Relaxed structures: SiO2

Films of SiO2 with (001) faces were cut to different thicknesses. Each has the bulk's composition, and bare surfaces. The in-plane lattice was held at the bulk's, and all atoms relaxed.

SiO2 (P43212), relaxed in PBEsol (GPAW):
{"group": "P4_32_12", "cell": {"a": 7.556, "c": 9.181}, "sites": [["O", "8b", 0.0345, 0.6146, 0.3854], ["O", "8b", 0.1098, 0.1337, 0.717], ["O", "8b", 0.1401, 0.8177, 0.6058], ["Si", "4a", 0.0747, 0.9253, 0.75], ["Si", "8b", 0.1265, 0.3359, 0.7756]]}

The (001) surface of SiO2 (P43212), 4.6 Å film, relaxed in PBEsol (GPAW):
18
Lattice="7.556 0 0 0 7.556 0 0 0 17.4021" pbc="T T F"
O 0.054 3.001 6.598
O 4.963 3.177 7.51
O 2.75 4.828 7.608
Si 6.6 2.766 7.734
O 0.63 6.604 7.828
Si 2.206 6.299 7.88
O 3.164 7.485 8.294
O 6.525 1.232 8.436
Si 3.716 3.69 8.4
Si 7.494 0.088 9.002
O 2.747 2.546 8.966
O 6.942 3.849 9.108
Si 5.984 5.035 9.522
O 4.408 4.73 9.574
Si 2.822 1.012 9.668
O 6.528 6.506 9.794
O 1.185 0.601 9.892
O 3.832 0.777 10.805

The (001) surface of SiO2 (P43212), 9.1 Å film, relaxed in PBEsol (GPAW):
36
Lattice="7.556 0 0 0 7.556 0 0 0 21.9634" pbc="T T F"
O 1.752 6.519 6.403
O 5.281 2.848 6.976
O 0.531 3.647 7.482
Si 2.715 6.119 7.513
Si 6.799 2.843 7.72
O 3.469 4.722 7.846
Si 4.33 3.407 8.179
O 6.825 1.289 8.299
O 3.312 7.155 8.633
O 3.423 2.303 8.974
O 5.773 3.878 9.071
Si 2.909 0.856 9.598
O 6.717 6.53 9.646
Si 7.242 0.549 9.675
O 1.307 0.73 9.945
Si 6.272 5.049 10.203
O 6.435 1.353 10.874
O 3.768 0.65 10.985
O 0.01 4.428 10.978
O 4.899 5.131 11.09
Si 5.062 1.271 11.761
O 2.471 4.508 12.018
O 4.617 2.752 12.317
Si 4.092 4.327 12.289
Si 0.869 4.634 12.366
O 5.561 0.1 12.893
O 0.355 6.081 12.99
O 0.466 3.377 13.33
O 4.509 5.067 13.665
Si 7.004 7.185 13.785
O 0.309 0.944 14.117
Si 4.535 6.621 14.243
Si 1.063 2.341 14.45
O 3.247 7.425 14.481
O 6.053 6.626 14.988
O 2.026 2.741 15.561
